Relaxed structures: CaO

The amount of Ge in CaO was varied, by putting it in place of one O atom in cells of 54, 32 and 16 atoms. In each cell the atoms and the lattice relaxed.

CaO (Fm-3m), relaxed in r2SCAN0 (VASP):
{"group": "Fm-3m", "cell": {"a": 4.793}, "sites": [["Ca", "4a", 0, 0, 0], ["O", "4b", 0, 0, 0.5]]}

Ge substituting for O in CaO (Fm-3m), 3.7% Ge, spin-polarized, relaxed in r2SCAN (our DFT code):
{"group": "Fm-3m", "cell": {"a": 14.551}, "sites": [["Ca", "4a", 0, 0, 0], ["Ca", "24e", 0, 0, 0.3177], ["Ca", "32f", 0.1663, 0.1663, 0.3337], ["Ca", "48h", 0, 0.1672, 0.1672], ["Ge", "4b", 0, 0, 0.5], ["O", "24e", 0, 0, 0.1633], ["O", "32f", 0.1663, 0.1663, 0.1663], ["O", "48i", 0, 0.1695, 0.3305]]}

Ge substituting for O in CaO (Fm-3m), 3.7% Ge, spin-polarized, relaxed in PBEsol (our DFT code):
{"group": "Fm-3m", "cell": {"a": 14.463}, "sites": [["Ca", "4a", 0, 0, 0], ["Ca", "24e", 0, 0, 0.3177], ["Ca", "32f", 0.1663, 0.1663, 0.3337], ["Ca", "48h", 0, 0.1672, 0.1672], ["Ge", "4b", 0, 0, 0.5], ["O", "24e", 0, 0, 0.1633], ["O", "32f", 0.1663, 0.1663, 0.1663], ["O", "48i", 0, 0.1694, 0.3306]]}

Ge substituting for O in CaO (Fm-3m), 6.25% Ge, spin-polarized, relaxed in r2SCAN (our DFT code):
{"group": "Im-3m", "cell": {"a": 9.785}, "sites": [["Ca", "8c", 0.25, 0.25, 0.25], ["Ca", "12d", 0, 0.25, 0.5], ["Ca", "12e", 0, 0, 0.2721], ["Ge", "2a", 0, 0, 0], ["O", "6b", 0, 0, 0.5], ["O", "24h", 0, 0.2551, 0.2551]]}

Ge substituting for O in CaO (Fm-3m), 6.25% Ge, spin-polarized, relaxed in PBEsol (our DFT code):
{"group": "Im-3m", "cell": {"a": 9.723}, "sites": [["Ca", "8c", 0.25, 0.25, 0.25], ["Ca", "12d", 0, 0.25, 0.5], ["Ca", "12e", 0, 0, 0.272], ["Ge", "2a", 0, 0, 0], ["O", "6b", 0, 0, 0.5], ["O", "24h", 0, 0.255, 0.255]]}

Ge substituting for O in CaO (Fm-3m), 12.5% Ge, spin-polarized, relaxed in r2SCAN (our DFT code):
{"group": "Fm-3m", "cell": {"a": 9.964}, "sites": [["Ca", "8c", 0.25, 0.25, 0.25], ["Ca", "24e", 0, 0, 0.2341], ["Ge", "4b", 0, 0, 0.5], ["O", "4a", 0, 0, 0], ["O", "24d", 0, 0.25, 0.25]]}

Ge substituting for O in CaO (Fm-3m), 12.5% Ge, spin-polarized, relaxed in PBEsol (our DFT code):
{"group": "Fm-3m", "cell": {"a": 9.896}, "sites": [["Ca", "8c", 0.25, 0.25, 0.25], ["Ca", "24e", 0, 0, 0.234], ["Ge", "4b", 0, 0, 0.5], ["O", "4a", 0, 0, 0], ["O", "24d", 0, 0.25, 0.25]]}

Ge substituting for O in CaO (Fm-3m), 12.5% Ge, spin-polarized, relaxed in LDA (Quantum ESPRESSO):
{"group": "Fm-3m", "cell": {"a": 9.764}, "sites": [["Ca", "8c", 0.25, 0.25, 0.25], ["Ca", "24e", 0, 0, 0.2339], ["Ge", "4b", 0, 0, 0.5], ["O", "4a", 0, 0, 0], ["O", "24d", 0, 0.25, 0.25]]}

Ge substituting for O in CaO (Fm-3m), 12.5% Ge, spin-polarized, relaxed in revTPSS (VASP):
{"group": "Fm-3m", "cell": {"a": 10.001}, "sites": [["Ca", "8c", 0.25, 0.25, 0.25], ["Ca", "24e", 0, 0, 0.2343], ["Ge", "4b", 0, 0, 0.5], ["O", "4a", 0, 0, 0], ["O", "24d", 0, 0.25, 0.25]]}

Ge substituting for O in CaO (Fm-3m), 12.5% Ge, spin-polarized, relaxed in r2SCAN0 (VASP):
{"group": "Fm-3m", "cell": {"a": 9.959}, "sites": [["Ca", "8c", 0.25, 0.25, 0.25], ["Ca", "24e", 0, 0, 0.234], ["Ge", "4b", 0, 0, 0.5], ["O", "4a", 0, 0, 0], ["O", "24d", 0, 0.25, 0.25]]}
